Relaxed structures: TiCoGe

In TiCoGe, every Ti atom was replaced by Mo or W. Each began in the structure of TiCoGe, and the atoms and the lattice relaxed within its symmetry.

TiCoGe (Pnma), relaxed in N12 (VASP):
{"group": "Pnma", "cell": {"a": 6.143, "b": 3.722, "c": 6.967}, "sites": [["Co", "4c", 0.1431, 0.25, 0.4331], ["Ge", "4c", 0.2346, 0.75, 0.6126], ["Ti", "4c", 0.0182, 0.25, 0.8047]]}

MoCoGe (Pnma), relaxed in PBEsol (GPAW):
{"group": "Pnma", "cell": {"a": 6.007, "b": 3.755, "c": 6.956}, "sites": [["Co", "4c", 0.1467, 0.25, 0.4433], ["Ge", "4c", 0.2333, 0.75, 0.6234], ["Mo", "4c", 0.0267, 0.25, 0.8209]]}

MoCoGe (Pnma), relaxed in N12 (VASP):
{"group": "Pnma", "cell": {"a": 6.088, "b": 3.682, "c": 6.996}, "sites": [["Co", "4c", 0.1466, 0.25, 0.441], ["Ge", "4c", 0.2289, 0.75, 0.6244], ["Mo", "4c", 0.0271, 0.25, 0.8264]]}

WCoGe (Pnma), relaxed in PBEsol (GPAW):
{"group": "Pnma", "cell": {"a": 6.104, "b": 3.686, "c": 6.994}, "sites": [["Co", "4c", 0.1529, 0.25, 0.4397], ["Ge", "4c", 0.2193, 0.75, 0.6281], ["W", "4c", 0.0249, 0.25, 0.8359]]}

WCoGe (Pnma), relaxed in N12 (VASP):
{"group": "Pnma", "cell": {"a": 6.187, "b": 3.588, "c": 7.095}, "sites": [["Co", "4c", 0.1554, 0.25, 0.436], ["Ge", "4c", 0.2112, 0.75, 0.6312], ["W", "4c", 0.0237, 0.25, 0.8457]]}

WCoGe (Pnma), held on the lattice of TiCoGe, relaxed in r2SCAN (VASP):
{"group": "Pnma", "cell": {"a": 6.204, "b": 3.779, "c": 6.953}, "sites": [["Co", "4c", 0.151, 0.25, 0.443], ["Ge", "4c", 0.2182, 0.75, 0.6292], ["W", "4c", 0.0245, 0.25, 0.8378]]}

WCoGe (Pnma), held on the lattice of TiCoGe, relaxed in PBEsol (GPAW):
{"group": "Pnma", "cell": {"a": 6.147, "b": 3.759, "c": 6.959}, "sites": [["Co", "4c", 0.1521, 0.25, 0.4418], ["Ge", "4c", 0.2208, 0.75, 0.6276], ["W", "4c", 0.0244, 0.25, 0.8337]]}

WCoGe (Pnma), held on the lattice of TiCoGe, relaxed in N12 (VASP):
{"group": "Pnma", "cell": {"a": 6.143, "b": 3.723, "c": 6.968}, "sites": [["Co", "4c", 0.1535, 0.25, 0.4406], ["Ge", "4c", 0.2166, 0.75, 0.6291], ["W", "4c", 0.0245, 0.25, 0.8385]]}
